Relaxed structures from a DFT study of Pb on Hf's site in HfO2 (Pca21)

They can include metastable forms and reference structures, such as a clean host or a free molecule. Learned potentials proposed many of the starting structures, and made any amorphous part.

A periodic cell (Hf31O64Pb, charge -2), relaxed in HSE06:
96
Lattice="10.4923 0 0 5.2462 -10.0601 0 5.2462 0 -10.1175" pbc="T T T"
Hf 15.892 -8.872 -10.113
Pb 10.586 -8.79 -10.082
Hf 15.904 -3.849 -10.093
Hf 13.246 -1.191 -10.089
O 11.869 -5.247 -8.861
O 9.24 -4.824 -8.858
O 11.825 -0.214 -8.861
O 14.508 -9.864 -8.849
O 17.121 -5.227 -8.833
O 14.516 -4.854 -8.847
O 19.591 -10.004 -8.725
O 6.717 -0.306 -8.718
O 16.445 -7.9 -8.282
O 8.595 -7.22 -8.33
O 13.825 -7.22 -8.318
O 5.927 -2.89 -8.264
O 11.193 -2.881 -8.297
O 13.828 -2.268 -8.305
O 8.592 -2.199 -8.288
O 11.244 -7.873 -7.944
Hf 18.179 -8.913 -7.596
Hf 10.291 -6.191 -7.554
Hf 15.557 -6.21 -7.589
Hf 7.684 -3.854 -7.586
Hf 12.928 -3.888 -7.581
Hf 5.069 -1.172 -7.57
Hf 10.303 -1.183 -7.604
Hf 12.94 -8.909 -7.541
O 14.348 -9.887 -6.315
O 9.091 -9.842 -6.269
O 6.451 -5.225 -6.318
O 11.7 -5.23 -6.3
O 9.071 -4.83 -6.314
O 14.327 -4.845 -6.327
O 6.452 -0.208 -6.257
O 11.716 -0.201 -6.348
O 7.171 -7.89 -5.774
O 15.036 -7.191 -5.778
O 7.163 -2.859 -5.77
O 12.413 -2.869 -5.757
O 4.533 -2.165 -5.763
O 9.792 -2.17 -5.773
O 9.794 -7.159 -5.719
O 12.476 -7.953 -5.625
Hf 15.914 -8.89 -5.065
Hf 5.416 -3.849 -5.065
Hf 10.662 -8.873 -5.045
Hf 8.037 -6.208 -5.042
Hf 13.285 -6.206 -5.037
Hf 10.655 -3.847 -5.042
Hf 8.041 -1.17 -5.039
Hf 13.282 -1.163 -5.048
O 11.882 -0.162 -3.852
O 9.281 -9.872 -3.776
O 14.527 -9.852 -3.806
O 6.663 -5.187 -3.807
O 11.891 -5.214 -3.783
O 9.274 -4.83 -3.791
O 14.509 -4.817 -3.815
O 6.651 -0.199 -3.763
O 5.942 -7.865 -3.264
O 8.593 -7.196 -3.27
O 5.933 -2.847 -3.251
O 8.577 -2.188 -3.279
O 11.171 -7.896 -3.205
O 13.808 -7.177 -3.24
O 11.172 -2.85 -3.237
O 3.31 -2.145 -3.233
Hf 5.068 -6.163 -2.552
Hf 7.695 -8.894 -2.527
Hf 12.929 -8.884 -2.527
Hf 10.316 -6.194 -2.525
Hf 7.69 -3.844 -2.532
Hf 12.922 -3.822 -2.521
Hf 5.074 -1.152 -2.505
Hf 10.313 -1.15 -2.494
O 14.16 -10.051 -1.368
O 1.386 -0.363 -1.383
O 9.115 -9.811 -1.251
O 6.462 -5.172 -1.286
O 11.716 -5.211 -1.267
O 9.087 -4.813 -1.272
O 3.835 -4.665 -1.288
O 6.407 -0.162 -1.249
O 7.322 -7.783 -0.854
O 4.474 -6.902 -0.798
O 12.451 -7.907 -0.688
O 9.868 -7.127 -0.684
O 1.921 -2.896 -0.652
O 7.139 -2.855 -0.732
O 9.795 -2.176 -0.691
O 4.548 -2.118 -0.684
Hf 8.055 -6.179 -0.008
Hf 13.272 -6.153 -0.023
Hf 5.387 -3.855 -0.01
Hf 2.775 -1.143 -0.001

A periodic cell (Hf31O64Pb, charge +1, net moment 1 μB), relaxed in HSE06:
96
Lattice="10.4923 0 0 5.2462 -10.0601 0 5.2462 0 -10.1175" pbc="T T T"
Pb 10.66 -8.851 -10.085
Hf 18.518 -6.194 -10.11
Hf 15.914 -3.85 -10.106
O 11.926 -5.249 -8.854
O 14.522 -4.883 -8.859
O 11.884 -0.173 -8.853
O 19.748 -9.88 -8.848
O 14.495 -9.846 -8.843
O 17.165 -5.213 -8.829
O 9.283 -4.834 -8.85
O 6.634 -0.258 -8.82
O 16.357 -7.862 -8.309
O 13.839 -7.271 -8.327
O 8.578 -7.214 -8.308
O 5.936 -2.896 -8.274
O 11.198 -2.871 -8.313
O 8.575 -2.151 -8.302
O 13.812 -2.172 -8.309
O 11.286 -7.863 -8.2
Hf 18.177 -8.888 -7.574
Hf 10.31 -6.183 -7.564
Hf 12.94 -3.859 -7.582
Hf 7.72 -3.837 -7.573
Hf 5.055 -1.208 -7.577
Hf 10.33 -1.179 -7.583
Hf 12.914 -9.027 -7.528
Hf 15.633 -6.131 -7.543
O 9.071 -9.87 -6.333
O 14.338 -9.898 -6.303
O 6.478 -5.2 -6.305
O 11.713 -5.224 -6.32
O 9.089 -4.845 -6.319
O 14.334 -4.845 -6.334
O 6.454 -0.217 -6.306
O 11.702 -0.183 -6.323
O 7.159 -7.877 -5.789
O 12.436 -7.92 -5.754
O 9.791 -7.196 -5.765
O 15.04 -7.187 -5.781
O 7.171 -2.861 -5.764
O 12.413 -2.862 -5.783
O 4.534 -2.167 -5.767
O 9.793 -2.183 -5.784
Hf 15.905 -8.879 -5.051
Hf 13.277 -1.172 -5.052
Hf 10.66 -8.883 -5.046
Hf 8.05 -6.206 -5.04
Hf 13.29 -6.213 -5.048
Hf 10.672 -3.856 -5.047
Hf 5.417 -3.839 -5.041
Hf 8.053 -1.192 -5.024
O 9.274 -9.867 -3.8
O 14.53 -9.869 -3.792
O 6.653 -5.215 -3.796
O 11.905 -5.224 -3.785
O 9.283 -4.84 -3.796
O 14.521 -4.836 -3.801
O 6.654 -0.191 -3.789
O 11.9 -0.186 -3.799
O 5.959 -7.885 -3.256
O 11.192 -7.893 -3.242
O 8.581 -7.189 -3.239
O 13.828 -7.199 -3.248
O 5.954 -2.854 -3.25
O 11.202 -2.862 -3.242
O 3.326 -2.164 -3.24
O 8.588 -2.172 -3.246
Hf 5.082 -6.194 -2.554
Hf 7.704 -8.888 -2.54
Hf 12.945 -8.89 -2.528
Hf 10.338 -6.196 -2.531
Hf 12.948 -3.855 -2.522
Hf 7.699 -3.847 -2.545
Hf 5.076 -1.164 -2.533
Hf 10.327 -1.169 -2.519
O 9.098 -9.864 -1.268
O 14.282 -9.918 -1.294
O 6.475 -5.212 -1.28
O 11.71 -5.222 -1.251
O 3.847 -4.838 -1.269
O 9.097 -4.815 -1.286
O 1.251 -0.211 -1.275
O 6.449 -0.193 -1.264
O 7.198 -7.865 -0.746
O 12.405 -7.892 -0.708
O 9.773 -7.184 -0.704
O 4.532 -7.138 -0.723
O 1.924 -2.874 -0.699
O 7.163 -2.873 -0.726
O 4.544 -2.168 -0.715
O 9.794 -2.169 -0.703
Hf 8.032 -6.141 -0.081
Hf 10.653 -8.889 -0.016
Hf 5.412 -3.858 -0.005
Hf 2.803 -1.177 -0.011
Hf 8.021 -1.182 -0.01

A periodic cell (Hf31O64Pb, charge +1, net moment 1 μB), relaxed in HSE06:
96
Lattice="10.4923 0 0 5.2462 -10.0601 0 5.2462 0 -10.1175" pbc="T T T"
Hf 15.88 -8.879 -10.116
Hf 13.344 -6.048 -10.079
Hf 10.642 -3.865 -10.114
Hf 15.892 -3.801 -10.096
Hf 13.205 -1.204 -10.09
Pb 10.521 -9.059 -9.95
Hf 18.375 -6.14 -10.024
O 14.514 -9.865 -8.859
O 11.872 -5.222 -8.854
O 9.234 -4.84 -8.852
O 11.833 -0.186 -8.855
O 17.106 -5.197 -8.812
O 14.52 -4.829 -8.831
O 6.686 -0.282 -8.766
O 19.602 -10.026 -8.705
O 8.65 -7.269 -8.431
O 16.474 -7.843 -8.35
O 13.822 -7.203 -8.345
O 5.936 -2.885 -8.259
O 11.186 -2.869 -8.324
O 8.585 -2.172 -8.309
O 13.807 -2.247 -8.29
O 11.236 -7.902 -8.081
Hf 18.162 -8.906 -7.577
Hf 10.311 -6.199 -7.563
Hf 15.546 -6.208 -7.554
Hf 7.706 -3.828 -7.557
Hf 10.307 -1.184 -7.59
Hf 12.956 -8.885 -7.543
Hf 12.912 -3.866 -7.546
Hf 5.06 -1.229 -7.51
O 9.073 -9.867 -6.269
O 14.34 -9.889 -6.322
O 6.454 -5.217 -6.324
O 11.693 -5.238 -6.288
O 14.313 -4.855 -6.307
O 9.075 -4.849 -6.315
O 6.454 -0.2 -6.286
O 11.707 -0.2 -6.339
O 7.148 -7.879 -5.831
O 9.772 -7.197 -5.776
O 15.018 -7.2 -5.781
O 7.155 -2.85 -5.772
O 12.387 -2.872 -5.762
O 9.778 -2.184 -5.777
O 12.45 -7.93 -5.676
O 4.512 -2.179 -5.748
Hf 10.655 -8.887 -5.054
Hf 15.895 -8.9 -5.084
Hf 8.042 -6.223 -5.065
Hf 5.414 -3.852 -5.076
Hf 13.274 -6.21 -5.014
Hf 10.65 -3.855 -5.025
Hf 8.035 -1.16 -5.046
Hf 13.265 -1.187 -5.05
O 9.258 -9.88 -3.782
O 14.521 -9.852 -3.804
O 6.658 -5.195 -3.832
O 11.903 -5.224 -3.755
O 9.262 -4.845 -3.785
O 14.515 -4.792 -3.791
O 6.633 -0.197 -3.782
O 11.872 -0.199 -3.832
O 6.006 -7.874 -3.358
O 8.586 -7.214 -3.279
O 5.954 -2.842 -3.278
O 8.594 -2.156 -3.265
O 11.191 -7.878 -3.232
O 13.897 -7.195 -3.192
O 11.201 -2.881 -3.201
O 3.3 -2.168 -3.226
Hf 5.185 -6.142 -2.667
Hf 7.698 -8.944 -2.619
Hf 12.928 -8.885 -2.553
Hf 7.701 -3.818 -2.55
Hf 10.301 -6.2 -2.528
Hf 12.947 -3.872 -2.49
Hf 5.068 -1.177 -2.531
Hf 10.307 -1.166 -2.517
O 14.184 -9.989 -1.323
O 9.054 -9.822 -1.25
O 6.487 -5.066 -1.335
O 9.102 -4.767 -1.255
O 1.307 -0.233 -1.323
O 6.388 -0.156 -1.255
O 11.662 -5.215 -1.228
O 3.859 -5.101 -1.241
O 7.028 -7.592 -0.922
O 5.636 -7.175 -0.845
O 4.505 -2.213 -0.76
O 12.492 -7.872 -0.724
O 9.709 -7.195 -0.732
O 1.952 -2.92 -0.661
O 7.138 -2.833 -0.737
O 9.806 -2.12 -0.674
Hf 2.795 -1.167 -0.004

A periodic cell (Hf31O64Pb, charge +2), relaxed in DD-RSH-CAM:
96
Lattice="10.4923 0 0 5.2462 -10.0601 0 5.2462 0 -10.1175" pbc="T T T"
Hf 15.957 -9.01 -10.06
Hf 18.499 -6.19 -10.079
Hf 10.618 -3.834 -10.077
Hf 15.93 -3.815 -10.096
Hf 8.045 -1.159 -10.08
Hf 13.258 -1.224 -10.081
Pb 10.527 -8.908 -10.028
Hf 13.252 -5.939 -9.936
O 14.507 -9.859 -8.829
O 19.706 -9.917 -8.783
O 17.152 -5.193 -8.834
O 11.871 -5.105 -8.762
O 9.262 -4.841 -8.83
O 14.541 -4.788 -8.818
O 6.652 -0.183 -8.807
O 11.882 -0.18 -8.826
O 11.308 -7.761 -8.4
O 16.444 -7.864 -8.334
O 8.6 -7.227 -8.337
O 13.838 -7.136 -8.275
O 5.96 -2.843 -8.301
O 11.186 -2.807 -8.286
O 8.575 -2.16 -8.307
O 13.816 -2.159 -8.266
Hf 12.964 -8.851 -7.556
Hf 7.689 -3.829 -7.551
Hf 18.171 -8.866 -7.537
Hf 10.303 -6.167 -7.549
Hf 15.576 -6.199 -7.535
Hf 12.925 -3.781 -7.482
Hf 5.083 -1.19 -7.526
Hf 10.297 -1.163 -7.53
O 9.067 -9.868 -6.296
O 14.312 -9.852 -6.287
O 6.449 -5.186 -6.297
O 11.677 -5.179 -6.276
O 9.065 -4.827 -6.304
O 14.315 -4.837 -6.296
O 11.683 -0.154 -6.296
O 6.448 -0.145 -6.301
O 7.133 -7.863 -5.775
O 12.379 -7.846 -5.803
O 9.76 -7.204 -5.83
O 15.025 -7.19 -5.755
O 7.136 -2.822 -5.767
O 4.517 -2.179 -5.763
O 9.753 -2.156 -5.763
O 12.371 -2.824 -5.741
Hf 8.026 -6.191 -5.055
Hf 10.657 -8.853 -5.049
Hf 15.893 -8.868 -5.01
Hf 13.277 -6.189 -5.038
Hf 5.41 -3.849 -5.025
Hf 10.636 -3.819 -5.027
Hf 8.023 -1.153 -5.021
Hf 13.281 -1.163 -5.043
O 9.285 -9.884 -3.8
O 14.53 -9.868 -3.759
O 6.658 -5.211 -3.763
O 11.885 -5.199 -3.768
O 9.266 -4.823 -3.785
O 14.511 -4.833 -3.779
O 6.645 -0.162 -3.77
O 11.9 -0.201 -3.78
O 11.207 -7.849 -3.264
O 8.657 -7.216 -3.349
O 13.845 -7.214 -3.255
O 3.339 -2.175 -3.251
O 6.033 -7.865 -3.198
O 5.969 -2.869 -3.223
O 11.187 -2.845 -3.22
O 8.583 -2.166 -3.221
Hf 7.803 -8.921 -2.642
Hf 10.337 -6.139 -2.598
Hf 12.922 -8.869 -2.515
Hf 5.078 -6.186 -2.539
Hf 7.695 -3.849 -2.503
Hf 12.944 -3.835 -2.509
Hf 5.078 -1.195 -2.514
Hf 10.309 -1.158 -2.495
O 6.497 -10.025 -1.259
O 9.11 -9.937 -1.282
O 14.237 -9.916 -1.255
O 6.452 -5.25 -1.198
O 11.665 -5.217 -1.237
O 3.81 -4.862 -1.244
O 9.105 -4.857 -1.241
O 6.462 -0.23 -1.237
O 8.084 -7.717 -0.838
O 9.493 -7.383 -0.773
O 12.279 -7.837 -0.74
O 4.554 -7.178 -0.744
O 7.17 -2.914 -0.68
O 1.894 -2.801 -0.739
O 4.531 -2.183 -0.71
O 9.793 -2.134 -0.688

A periodic cell (Hf31O64Pb, charge +1, net moment 1 μB), relaxed in DD-RSH-CAM:
96
Lattice="10.4923 0 0 5.2462 -10.0601 0 5.2462 0 -10.1175" pbc="T T T"
Hf 15.877 -8.877 -10.106
Hf 13.344 -6.057 -10.065
Hf 10.642 -3.859 -10.104
Hf 15.89 -3.8 -10.088
Hf 8.04 -1.171 -10.113
Hf 13.206 -1.207 -10.081
Hf 18.369 -6.141 -10.014
Pb 10.527 -9.055 -9.94
O 14.523 -9.875 -8.854
O 11.881 -5.208 -8.85
O 11.845 -0.174 -8.851
O 17.114 -5.184 -8.805
O 9.245 -4.847 -8.847
O 14.53 -4.842 -8.827
O 6.692 -0.267 -8.765
O 19.613 -10.031 -8.7
O 16.484 -7.83 -8.363
O 8.654 -7.273 -8.435
O 13.832 -7.214 -8.353
O 5.946 -2.869 -8.272
O 11.197 -2.854 -8.334
O 13.816 -2.258 -8.303
O 8.593 -2.183 -8.32
O 11.249 -7.886 -8.107
Hf 18.164 -8.902 -7.571
Hf 10.309 -6.202 -7.556
Hf 10.306 -1.186 -7.581
Hf 12.955 -8.88 -7.535
Hf 15.549 -6.211 -7.545
Hf 12.912 -3.862 -7.538
Hf 7.705 -3.824 -7.548
Hf 5.059 -1.231 -7.501
O 9.061 -9.879 -6.263
O 14.328 -9.899 -6.316
O 6.439 -5.204 -6.317
O 11.679 -5.226 -6.284
O 9.06 -4.86 -6.31
O 14.3 -4.867 -6.303
O 6.442 -0.187 -6.283
O 11.694 -0.188 -6.335
O 7.138 -7.864 -5.846
O 9.761 -7.212 -5.791
O 15.005 -7.213 -5.793
O 12.374 -2.86 -5.774
O 7.14 -2.834 -5.786
O 4.498 -2.194 -5.761
O 9.764 -2.198 -5.791
O 12.437 -7.918 -5.69
Hf 15.894 -8.896 -5.076
Hf 8.04 -6.229 -5.057
Hf 5.411 -3.848 -5.066
Hf 10.653 -8.884 -5.043
Hf 13.274 -6.215 -5.005
Hf 10.646 -3.852 -5.017
Hf 8.033 -1.163 -5.038
Hf 13.262 -1.192 -5.042
O 9.265 -9.889 -3.776
O 14.531 -9.864 -3.799
O 6.665 -5.188 -3.824
O 11.913 -5.215 -3.75
O 9.271 -4.856 -3.78
O 14.524 -4.804 -3.789
O 6.64 -0.189 -3.78
O 11.883 -0.189 -3.828
O 6.023 -7.86 -3.376
O 8.601 -7.229 -3.293
O 5.963 -2.832 -3.287
O 8.604 -2.171 -3.279
O 11.202 -7.865 -3.244
O 13.91 -7.209 -3.202
O 11.211 -2.871 -3.214
O 3.311 -2.182 -3.239
Hf 5.191 -6.141 -2.663
Hf 7.703 -8.943 -2.615
Hf 12.928 -8.885 -2.544
Hf 10.303 -6.204 -2.519
Hf 12.946 -3.87 -2.483
Hf 7.701 -3.815 -2.538
Hf 5.07 -1.18 -2.52
Hf 10.304 -1.172 -2.509
O 14.176 -10 -1.32
O 6.472 -5.054 -1.33
O 1.296 -0.222 -1.318
O 6.38 -0.143 -1.253
O 9.047 -9.838 -1.247
O 11.653 -5.205 -1.222
O 3.847 -5.11 -1.239
O 9.089 -4.78 -1.248
O 7.04 -7.585 -0.94
O 5.67 -7.198 -0.866
O 7.127 -2.817 -0.751
O 4.494 -2.225 -0.77
O 12.484 -7.859 -0.736
O 9.707 -7.205 -0.741
O 1.938 -2.907 -0.673
O 9.793 -2.136 -0.69

A periodic cell (Hf31O64Pb), relaxed in DD-RSH-CAM:
96
Lattice="10.4923 0 0 5.2462 -10.0601 0 5.2462 0 -10.1175" pbc="T T T"
Pb 10.662 -8.852 -10.072
Hf 15.907 -8.885 -10.108
Hf 13.295 -6.19 -10.102
Hf 18.514 -6.203 -10.098
Hf 10.655 -3.863 -10.112
Hf 15.907 -3.851 -10.106
Hf 8.049 -1.182 -10.107
Hf 13.267 -1.188 -10.113
O 19.766 -9.895 -8.851
O 11.903 -5.211 -8.85
O 14.539 -9.884 -8.847
O 17.148 -5.21 -8.842
O 9.274 -4.842 -8.848
O 14.528 -4.847 -8.848
O 6.68 -0.197 -8.82
O 11.909 -0.179 -8.849
O 16.455 -7.879 -8.313
O 8.587 -7.207 -8.313
O 13.837 -7.21 -8.316
O 5.957 -2.86 -8.307
O 11.21 -2.855 -8.321
O 8.586 -2.177 -8.308
O 13.831 -2.174 -8.309
O 11.224 -7.874 -8.209
Hf 12.969 -8.884 -7.554
Hf 18.19 -8.879 -7.577
Hf 10.312 -6.188 -7.563
Hf 15.57 -6.203 -7.574
Hf 7.7 -3.851 -7.575
Hf 12.945 -3.851 -7.573
Hf 5.086 -1.187 -7.563
Hf 10.33 -1.183 -7.578
O 9.08 -9.88 -6.325
O 14.334 -9.888 -6.316
O 6.455 -5.21 -6.317
O 11.7 -5.206 -6.314
O 14.323 -4.851 -6.32
O 9.075 -4.848 -6.315
O 6.461 -0.186 -6.307
O 11.703 -0.178 -6.323
O 7.159 -7.884 -5.784
O 12.422 -7.896 -5.75
O 9.782 -7.198 -5.77
O 15.028 -7.209 -5.787
O 7.155 -2.854 -5.785
O 12.402 -2.85 -5.784
O 4.534 -2.178 -5.78
O 9.782 -2.181 -5.785
Hf 10.665 -8.883 -5.051
Hf 13.286 -1.175 -5.051
Hf 15.91 -8.887 -5.046
Hf 8.041 -6.21 -5.043
Hf 13.288 -6.203 -5.04
Hf 5.417 -3.853 -5.049
Hf 10.663 -3.85 -5.038
Hf 8.04 -1.181 -5.044
O 9.285 -9.881 -3.795
O 14.532 -9.883 -3.799
O 6.661 -5.211 -3.793
O 11.912 -5.208 -3.785
O 9.286 -4.853 -3.788
O 14.535 -4.851 -3.793
O 6.661 -0.183 -3.786
O 11.909 -0.181 -3.797
O 5.962 -7.882 -3.259
O 11.199 -7.884 -3.252
O 8.583 -7.207 -3.253
O 13.835 -7.208 -3.255
O 5.96 -2.855 -3.258
O 3.332 -2.177 -3.255
O 8.584 -2.187 -3.263
O 11.204 -2.855 -3.247
Hf 7.704 -8.89 -2.53
Hf 12.941 -8.885 -2.521
Hf 5.087 -6.201 -2.534
Hf 10.325 -6.208 -2.517
Hf 7.698 -3.857 -2.521
Hf 12.949 -3.852 -2.514
Hf 5.077 -1.177 -2.522
Hf 10.314 -1.176 -2.517
O 9.078 -9.881 -1.263
O 14.267 -9.933 -1.296
O 6.455 -5.204 -1.267
O 11.699 -5.21 -1.257
O 3.83 -4.857 -1.263
O 9.079 -4.847 -1.262
O 1.228 -0.203 -1.271
O 6.432 -0.18 -1.259
O 7.191 -7.865 -0.744
O 12.406 -7.885 -0.723
O 4.523 -7.163 -0.728
O 9.787 -7.201 -0.722
O 1.914 -2.863 -0.714
O 7.15 -2.859 -0.733
O 4.532 -2.183 -0.73
O 9.778 -2.185 -0.724

A periodic cell (Hf31O64Pb, charge -1, net moment 1 μB), relaxed in DD-RSH-CAM:
96
Lattice="10.4923 0 0 5.2462 -10.0601 0 5.2462 0 -10.1175" pbc="T T T"
Hf 15.893 -8.876 -10.104
Pb 10.621 -8.805 -10.062
Hf 13.298 -6.183 -10.108
Hf 18.507 -6.175 -10.111
Hf 10.639 -3.854 -10.114
Hf 15.902 -3.847 -10.093
Hf 8.025 -1.156 -10.11
Hf 13.252 -1.191 -10.098
O 11.886 -5.222 -8.854
O 9.256 -4.835 -8.85
O 11.867 -0.192 -8.852
O 14.523 -9.877 -8.846
O 19.67 -9.95 -8.781
O 17.135 -5.21 -8.833
O 14.523 -4.853 -8.842
O 6.696 -0.241 -8.763
O 16.453 -7.884 -8.3
O 8.593 -7.215 -8.323
O 13.834 -7.215 -8.317
O 5.943 -2.869 -8.286
O 11.201 -2.861 -8.31
O 8.587 -2.187 -8.3
O 13.828 -2.22 -8.304
O 11.235 -7.867 -8.078
Hf 18.18 -8.894 -7.582
Hf 10.298 -6.183 -7.551
Hf 15.564 -6.207 -7.574
Hf 12.934 -3.865 -7.573
Hf 7.691 -3.847 -7.574
Hf 5.077 -1.178 -7.562
Hf 10.312 -1.181 -7.588
Hf 12.955 -8.892 -7.544
O 9.079 -9.865 -6.293
O 14.335 -9.89 -6.312
O 6.445 -5.208 -6.314
O 11.694 -5.21 -6.302
O 14.317 -4.851 -6.321
O 9.065 -4.843 -6.31
O 6.45 -0.188 -6.279
O 11.703 -0.183 -6.334
O 7.16 -7.881 -5.779
O 15.025 -7.201 -5.782
O 12.4 -2.854 -5.771
O 7.152 -2.85 -5.778
O 4.526 -2.173 -5.772
O 9.779 -2.177 -5.782
O 12.441 -7.919 -5.688
O 9.782 -7.181 -5.746
Hf 15.909 -8.885 -5.052
Hf 5.414 -3.848 -5.052
Hf 10.659 -8.877 -5.041
Hf 8.034 -6.209 -5.037
Hf 13.284 -6.205 -5.032
Hf 10.653 -3.843 -5.033
Hf 8.037 -1.174 -5.037
Hf 13.278 -1.167 -5.044
O 9.282 -9.88 -3.781
O 14.531 -9.871 -3.801
O 6.663 -5.191 -3.796
O 11.904 -5.202 -3.78
O 9.281 -4.846 -3.786
O 14.524 -4.837 -3.8
O 6.655 -0.185 -3.772
O 11.896 -0.161 -3.825
O 5.953 -7.868 -3.261
O 8.588 -7.202 -3.259
O 5.946 -2.846 -3.255
O 8.582 -2.19 -3.274
O 11.186 -7.885 -3.23
O 13.823 -7.194 -3.243
O 11.191 -2.847 -3.242
O 3.321 -2.161 -3.244
Hf 7.696 -8.891 -2.519
Hf 12.932 -8.886 -2.521
Hf 5.078 -6.181 -2.541
Hf 10.319 -6.2 -2.515
Hf 7.693 -3.845 -2.521
Hf 12.934 -3.832 -2.508
Hf 5.074 -1.163 -2.507
Hf 10.313 -1.161 -2.496
O 14.203 -9.999 -1.333
O 9.096 -9.847 -1.254
O 6.451 -5.179 -1.275
O 11.701 -5.206 -1.257
O 3.825 -4.771 -1.271
O 9.077 -4.833 -1.263
O 1.312 -0.285 -1.326
O 6.412 -0.164 -1.251
O 7.25 -7.819 -0.793
O 4.496 -7.023 -0.757
O 12.424 -7.892 -0.707
O 9.823 -7.164 -0.705
O 1.913 -2.878 -0.682
O 7.136 -2.852 -0.735
O 4.529 -2.154 -0.711
O 9.778 -2.185 -0.707

A periodic cell (Hf31O64Pb, charge -2), relaxed in DD-RSH-CAM:
96
Lattice="10.4923 0 0 5.2462 -10.0601 0 5.2462 0 -10.1175" pbc="T T T"
Hf 15.889 -8.871 -10.105
Pb 10.584 -8.785 -10.065
Hf 15.905 -3.848 -10.084
Hf 13.245 -1.192 -10.081
Hf 8.02 -1.145 -10.113
O 11.879 -5.234 -8.86
O 9.248 -4.837 -8.855
O 11.832 -0.205 -8.86
O 14.513 -9.874 -8.847
O 17.129 -5.216 -8.83
O 14.525 -4.867 -8.845
O 19.595 -10.011 -8.72
O 6.724 -0.295 -8.715
O 16.456 -7.892 -8.293
O 8.605 -7.229 -8.338
O 13.837 -7.229 -8.329
O 5.937 -2.88 -8.273
O 11.202 -2.87 -8.308
O 13.838 -2.28 -8.316
O 8.6 -2.207 -8.298
O 11.258 -7.86 -7.954
Hf 18.179 -8.912 -7.591
Hf 15.563 -6.215 -7.582
Hf 7.686 -3.853 -7.583
Hf 12.929 -3.885 -7.575
Hf 5.071 -1.171 -7.566
Hf 10.304 -1.182 -7.6
Hf 12.941 -8.905 -7.534
Hf 10.294 -6.192 -7.549
O 9.082 -9.851 -6.265
O 14.339 -9.897 -6.311
O 6.443 -5.212 -6.315
O 11.692 -5.217 -6.297
O 14.319 -4.857 -6.327
O 9.063 -4.842 -6.311
O 6.444 -0.197 -6.255
O 11.708 -0.19 -6.346
O 7.163 -7.881 -5.783
O 15.027 -7.2 -5.788
O 12.403 -2.86 -5.767
O 7.154 -2.849 -5.781
O 4.524 -2.173 -5.774
O 9.782 -2.18 -5.783
O 9.785 -7.168 -5.731
O 12.466 -7.944 -5.632
Hf 15.913 -8.888 -5.061
Hf 5.414 -3.846 -5.06
Hf 10.66 -8.871 -5.039
Hf 8.035 -6.213 -5.035
Hf 13.283 -6.21 -5.03
Hf 10.653 -3.843 -5.033
Hf 8.039 -1.171 -5.033
Hf 13.281 -1.164 -5.041
O 11.891 -0.149 -3.85
O 9.288 -9.881 -3.773
O 14.538 -9.864 -3.802
O 6.67 -5.176 -3.805
O 11.9 -5.202 -3.779
O 9.281 -4.841 -3.788
O 14.52 -4.831 -3.814
O 6.658 -0.189 -3.76
O 5.95 -7.857 -3.274
O 8.604 -7.205 -3.28
O 13.819 -7.19 -3.252
O 5.942 -2.838 -3.261
O 8.584 -2.199 -3.289
O 11.181 -7.888 -3.216
O 11.183 -2.841 -3.245
O 3.318 -2.154 -3.243
Hf 7.701 -8.891 -2.519
Hf 12.928 -8.884 -2.52
Hf 5.066 -6.167 -2.541
Hf 10.32 -6.198 -2.518
Hf 7.69 -3.842 -2.522
Hf 12.928 -3.819 -2.51
Hf 5.074 -1.153 -2.496
Hf 10.313 -1.157 -2.486
O 1.378 -0.353 -1.38
O 8.908 0 -1.367
O 6.452 -5.161 -1.285
O 11.709 -5.203 -1.264
O 9.08 -4.825 -1.269
O 3.827 -4.673 -1.283
O 9.108 -9.818 -1.247
O 6.399 -0.152 -1.248
O 7.307 -7.772 -0.863
O 4.46 -6.919 -0.806
O 12.442 -7.899 -0.699
O 9.859 -7.136 -0.695
O 1.91 -2.887 -0.661
O 7.129 -2.845 -0.74
O 9.786 -2.188 -0.699
O 4.539 -2.125 -0.693
Hf 8.054 -6.184 -0.001
Hf 13.271 -6.155 -0.015
Hf 5.381 -3.853 -0.005
